Relaxed structures: Co11Pd3

The amount of Zn in Co11Pd3 was varied, by putting it in place of one Co atom (site 9 of 11) in cells of 42 and 14 atoms. In each cell the atoms and the lattice relaxed.

Co11Pd3 (P3m1), spin-polarized, relaxed in HSE06 (doubtful):
{"group": "P3m1", "cell": {"a": 2.708, "c": 28.72}, "sites": [["Co", "1b", "1/3", "2/3", 0.0347], ["Co", "1b", "1/3", "2/3", 0.3189], ["Co", "1b", "1/3", "2/3", 0.4693], ["Co", "1b", "1/3", "2/3", 0.6085], ["Co", "1b", "1/3", "2/3", 0.8948], ["Co", "1c", "2/3", "1/3", 0.1015], ["Co", "1c", "2/3", "1/3", 0.2521], ["Co", "1c", "2/3", "1/3", 0.536], ["Co", "1c", "2/3", "1/3", 0.6749], ["Co", "1c", "2/3", "1/3", 0.8261], ["Co", "1c", "2/3", "1/3", 0.9619], ["Pd", "1b", "1/3", "2/3", 0.1766], ["Pd", "1b", "1/3", "2/3", 0.7505], ["Pd", "1c", "2/3", "1/3", 0.3944]]}

Zn substituting for Co (site 9 of 11) in Co11Pd3 (P3m1), 3.03% Zn, spin-polarized, relaxed in PBEsol:
{"group": "P31m", "cell": {"a": 4.426, "c": 28.505}, "sites": [["Co", "1a", 0, 0, 0.0358], ["Co", "1a", 0, 0, 0.3262], ["Co", "1a", 0, 0, 0.4623], ["Co", "1a", 0, 0, 0.7477], ["Co", "1a", 0, 0, 0.9005], ["Co", "2b", "1/3", "2/3", 0.0364], ["Co", "2b", "1/3", "2/3", 0.1718], ["Co", "2b", "1/3", "2/3", 0.3264], ["Co", "2b", "1/3", "2/3", 0.4623], ["Co", "2b", "1/3", "2/3", 0.7478], ["Co", "2b", "1/3", "2/3", 0.9006], ["Co", "3c", 0, 0.6645, 0.1035], ["Co", "3c", 0, 0.6666, 0.3929], ["Co", "3c", 0, 0.6667, 0.6818], ["Co", "3c", 0, 0.6667, 0.529], ["Co", "3c", 0, 0.6667, 0.9673], ["Pd", "1a", 0, 0, 0.6053], ["Pd", "2b", "1/3", "2/3", 0.6053], ["Pd", "3c", 0, 0.6652, 0.2501], ["Pd", "3c", 0, 0.6666, 0.8242], ["Zn", "1a", 0, 0, 0.1743]]}

Zn substituting for Co (site 9 of 11) in Co11Pd3 (P3m1), 9.09% Zn, spin-polarized, relaxed in PBEsol:
14
Lattice="2.5653 0 0 -1.2827 2.2216 0 0 0 28.5454" pbc="T T T"
Co 0 1.481 0.967
Co 1.283 0.741 2.866
Pd 0 1.481 5.036
Co 1.283 0.741 7.208
Co 0 1.481 9.084
Pd 1.283 0.741 11.257
Co 0 1.481 13.426
Co 1.283 0.741 15.322
Co 0 1.481 17.298
Co 1.283 0.741 19.187
Pd 0 1.481 21.371
Zn 1.283 0.741 23.592
Co 0 1.481 25.658
Co 1.283 0.741 27.546

Zn substituting for Co (site 9 of 11) in Co11Pd3 (P3m1), 9.09% Zn, spin-polarized, relaxed in HSE06 (doubtful):
14
Lattice="2.7249 0 0 -1.3625 2.3599 0 0 0 28.6985" pbc="T T T"
Co 0 1.573 1.036
Co 1.362 0.787 2.94
Pd 0 1.573 5.085
Co 1.362 0.787 7.242
Co 0 1.573 9.155
Pd 1.362 0.787 11.308
Co 0 1.573 13.449
Co 1.362 0.787 15.359
Co 0 1.573 17.446
Co 1.362 0.787 19.352
Pd 0 1.573 21.498
Zn 1.362 0.787 23.62
Co 0 1.573 25.756
Co 1.362 0.787 27.643
